Relaxed structures: Ru3Ir

Biaxial strain was applied to Ru3Ir in the (010) plane. Positive strain is tensile. Indices refer to the conventional cell of the ordered crystal (Pmm2). On the hexagonal axes of the simpler crystal in which Ru and Ir aren't told apart, (010) is of the type {0001}. The atoms and the rest of the lattice relaxed, so that the only stress is the imposed one.

Ru3Ir (Pmm2), -1.5% biaxial strain in the (010) plane, relaxed in r2SCAN (VASP):
{"group": "Pmm2", "cell": {"a": 2.674, "b": 4.327, "c": 4.638}, "sites": [["Ir", "1b", 0, 0.5, 0.6666], ["Ru", "1a", 0, 0, 0.3317], ["Ru", "1c", 0.5, 0, 0.8351], ["Ru", "1d", 0.5, 0.5, 0.1665]]}

Ru3Ir (Pmm2), -1.5% biaxial strain in the (010) plane, relaxed in PBEsol (Quantum ESPRESSO):
{"group": "Pmm2", "cell": {"a": 2.658, "b": 4.303, "c": 4.609}, "sites": [["Ir", "1b", 0, 0.5, 0.6666], ["Ru", "1a", 0, 0, 0.3317], ["Ru", "1c", 0.5, 0, 0.8352], ["Ru", "1d", 0.5, 0.5, 0.1666]]}

Ru3Ir (Pmm2), -0.75% biaxial strain in the (010) plane, relaxed in r2SCAN (VASP):
{"group": "Pmm2", "cell": {"a": 2.695, "b": 4.31, "c": 4.674}, "sites": [["Ir", "1b", 0, 0.5, 0.6667], ["Ru", "1a", 0, 0, 0.3316], ["Ru", "1c", 0.5, 0, 0.8352], ["Ru", "1d", 0.5, 0.5, 0.1665]]}

Ru3Ir (Pmm2), -0.75% biaxial strain in the (010) plane, relaxed in PBEsol (Quantum ESPRESSO):
{"group": "Pmm2", "cell": {"a": 2.678, "b": 4.286, "c": 4.644}, "sites": [["Ir", "1b", 0, 0.5, 0.6666], ["Ru", "1a", 0, 0, 0.3316], ["Ru", "1c", 0.5, 0, 0.8352], ["Ru", "1d", 0.5, 0.5, 0.1666]]}

Ru3Ir (Pmm2), +0.75% biaxial strain in the (010) plane, relaxed in r2SCAN (VASP):
{"group": "Pmm2", "cell": {"a": 2.736, "b": 4.276, "c": 4.744}, "sites": [["Ir", "1b", 0, 0.5, 0.6668], ["Ru", "1a", 0, 0, 0.3314], ["Ru", "1c", 0.5, 0, 0.8354], ["Ru", "1d", 0.5, 0.5, 0.1665]]}

Ru3Ir (Pmm2), +0.75% biaxial strain in the (010) plane, relaxed in PBEsol (Quantum ESPRESSO):
{"group": "Pmm2", "cell": {"a": 2.719, "b": 4.253, "c": 4.714}, "sites": [["Ir", "1b", 0, 0.5, 0.6666], ["Ru", "1a", 0, 0, 0.3314], ["Ru", "1c", 0.5, 0, 0.8354], ["Ru", "1d", 0.5, 0.5, 0.1666]]}

Ru3Ir (Pmm2), +1.5% biaxial strain in the (010) plane, relaxed in r2SCAN (VASP):
{"group": "Pmm2", "cell": {"a": 2.756, "b": 4.258, "c": 4.78}, "sites": [["Ir", "1b", 0, 0.5, 0.6668], ["Ru", "1a", 0, 0, 0.3313], ["Ru", "1c", 0.5, 0, 0.8355], ["Ru", "1d", 0.5, 0.5, 0.1664]]}

Ru3Ir (Pmm2), +1.5% biaxial strain in the (010) plane, relaxed in PBEsol (Quantum ESPRESSO):
{"group": "Pmm2", "cell": {"a": 2.739, "b": 4.236, "c": 4.749}, "sites": [["Ir", "1b", 0, 0.5, 0.6667], ["Ru", "1a", 0, 0, 0.3312], ["Ru", "1c", 0.5, 0, 0.8355], ["Ru", "1d", 0.5, 0.5, 0.1666]]}

Ru3Ir (Pmm2), +1.5% biaxial strain in the (010) plane, other dimensions held, relaxed in r2SCAN (VASP):
{"group": "Pmm2", "cell": {"a": 2.756, "b": 4.293, "c": 4.78}, "sites": [["Ir", "1b", 0, 0.5, 0.6668], ["Ru", "1a", 0, 0, 0.3314], ["Ru", "1c", 0.5, 0, 0.8353], ["Ru", "1d", 0.5, 0.5, 0.1664]]}

Ru3Ir (Pmm2), +1.5% biaxial strain in the (010) plane, other dimensions held, relaxed in PBEsol (Quantum ESPRESSO):
{"group": "Pmm2", "cell": {"a": 2.739, "b": 4.269, "c": 4.749}, "sites": [["Ir", "1b", 0, 0.5, 0.6667], ["Ru", "1a", 0, 0, 0.3314], ["Ru", "1c", 0.5, 0, 0.8354], ["Ru", "1d", 0.5, 0.5, 0.1666]]}
